Relaxed structures: Sn

Films of Sn were cut with (001), (100), (110) or (101) faces. Each has the bulk's composition, and bare surfaces. The in-plane lattice was held at the bulk's, and all atoms relaxed.

The (001) surface of Sn (I41/amd), 12.1 Å film, relaxed in PBE (VASP):
15
Lattice="5.9317 0 0 0 5.9317 0 0 0 24.2991" pbc="T T F"
Sn 0 2.966 6.796
Sn 0 0 7.535
Sn 2.966 2.966 7.535
Sn 2.966 0 8.816
Sn 0 2.966 9.825
Sn 0 0 10.596
Sn 2.966 2.966 10.596
Sn 2.966 0 12.15
Sn 0 0 13.703
Sn 2.966 2.966 13.703
Sn 0 2.966 14.474
Sn 2.966 0 15.483
Sn 0 0 16.764
Sn 2.966 2.966 16.764
Sn 0 2.966 17.503
